TaNSe (P21/c)

This crystal was modelled from TaNO (P21/c) by replacing O by Se.

How was it computed?
Structure relaxed by LDA in the program VASP. Relaxed separately: the machine-learned potential SevenNet-0.

Computing times, on virtual CPUs of a shared server
Method | k-points | One run
LDA (VASP) | 6×6×6 | 3.7 min on 2 CPUs
r2SCAN (VASP) | 6×6×6 | 4.5 min on 6 CPUs
SevenNet-0 | n/a | under 1 s on 1 CPU
One run is the wall time to compute the 12-atom cell from scratch, at fixed geometry with those k-points, plus any analysis of its bands, orbitals and charges, which differs between methods.

The density of states is a broadened average over interpolated bands, and can be 20% or more from the value at the Fermi level itself.

Where are the atoms?
The crystal is monoclinic (P21/c). Its primitive cell in POSCAR format:
TaNSe
1.0
5.3169 0 0.0947
0 5.7251 0
-0.8275 0 5.5477
N Se Ta
4 4 4
Direct
0.4292 0.7299 0.998
0.5708 0.2299 0.502
0.5708 0.2701 0.002
0.4292 0.7701 0.498
0.1085 0.3718 0.3034
0.8915 0.8718 0.1966
0.8915 0.6282 0.6966
0.1085 0.1282 0.8034
0.3787 0.491 0.7284
0.6213 0.991 0.7716
0.6213 0.509 0.2716
0.3787 0.009 0.2284

What does the calculation predict?
Property | LDA | SevenNet-0
Formation energy (eV/atom) | −0.932 | −0.721
Volume per atom (Å³) | 14.11 | 14.53
Bulk modulus (GPa) | n/a | 132
Density of states within 0.4 eV of E_F (states/eV per atom) | 0.15 | n/a
Highest phonon at Γ (cm⁻¹) | 736 | 578

It has no band gap in LDA, and the states at the Fermi level are mainly Se p and Ta d.

What is known of its stability?
At 0 K, LDA finds no imaginary vibration at the zone centre.